Relaxed structures: Zn2SSe

One point defect at a time was put into Zn2SSe: Se-on-S antisite; Se vacancy; Zn vacancy (next to 3 S and 1 Se). The perfect cell has 28 atoms. Its lattice was held, and the atoms relaxed.

A neutral Se-on-S antisite in Zn2SSe (R3m), 28-atom cell, relaxed in r2SCAN (VASP):
{"group": "R3", "cell": {"a": 10.335, "c": 19.163}, "sites": [["S", "9b", 0.0461, 0.2362, 0.5065], ["S", "9b", 0.1433, 0.7126, 0.8394], ["Se", "3a", 0, 0, 0.3388], ["Se", "3a", 0, 0, 0.8399], ["Se", "9b", 0.048, 0.2393, 0.0063], ["Se", "9b", 0.1415, 0.7146, 0.338], ["Zn", "3a", 0, 0, 0.2108], ["Zn", "3a", 0, 0, 0.7136], ["Zn", "9b", 0.048, 0.2379, 0.3851], ["Zn", "9b", 0.0501, 0.247, 0.8788], ["Zn", "9b", 0.142, 0.7134, 0.2104], ["Zn", "9b", 0.1431, 0.7147, 0.7179]]}

A neutral Se-on-S antisite in Zn2SSe (R3m), 28-atom cell, relaxed in PBEsol (VASP):
{"group": "R3", "cell": {"a": 10.285, "c": 19.065}, "sites": [["S", "9b", 0.0456, 0.2356, 0.5068], ["S", "9b", 0.1435, 0.7128, 0.8394], ["Se", "3a", 0, 0, 0.3387], ["Se", "3a", 0, 0, 0.8399], ["Se", "9b", 0.0481, 0.2395, 0.0061], ["Se", "9b", 0.1413, 0.7148, 0.3379], ["Zn", "3a", 0, 0, 0.2107], ["Zn", "3a", 0, 0, 0.7134], ["Zn", "9b", 0.0479, 0.2376, 0.3855], ["Zn", "9b", 0.0497, 0.2472, 0.8785], ["Zn", "9b", 0.141, 0.7127, 0.2103], ["Zn", "9b", 0.1433, 0.7148, 0.718]]}

A neutral Se vacancy in Zn2SSe (R3m), 28-atom cell, relaxed in r2SCAN (VASP):
{"group": "R3", "cell": {"a": 10.335, "c": 19.163}, "sites": [["S", "3a", 0, 0, 0.2705], ["S", "9b", 0.0489, 0.2342, 0.9355], ["S", "9b", 0.142, 0.7152, 0.2674], ["Se", "9b", 0.0614, 0.2554, 0.4361], ["Se", "9b", 0.1458, 0.732, 0.771], ["Zn", "3a", 0, 0, 0.1476], ["Zn", "3a", 0, 0, 0.6136], ["Zn", "9b", 0.0332, 0.1737, 0.8132], ["Zn", "9b", 0.0443, 0.2392, 0.3076], ["Zn", "9b", 0.1465, 0.7164, 0.6435], ["Zn", "9b", 0.1469, 0.7258, 0.1428]]}

A neutral Zn vacancy (next to 3 S and 1 Se) in Zn2SSe (R3m), 28-atom cell, spin-polarized, relaxed in r2SCAN (VASP):
{"group": "R3", "cell": {"a": 10.335, "c": 19.163}, "sites": [["S", "3a", 0, 0, 0.6971], ["S", "9b", 0.0444, 0.2371, 0.3635], ["S", "9b", 0.1408, 0.7142, 0.6982], ["Se", "3a", 0, 0, 0.1896], ["Se", "9b", 0.0468, 0.2372, 0.8627], ["Se", "9b", 0.1429, 0.7147, 0.1954], ["Zn", "3a", 0, 0, 0.5762], ["Zn", "9b", 0.0458, 0.2312, 0.2419], ["Zn", "9b", 0.0537, 0.2417, 0.7327], ["Zn", "9b", 0.1367, 0.7109, 0.0654], ["Zn", "9b", 0.1423, 0.7138, 0.58]]}
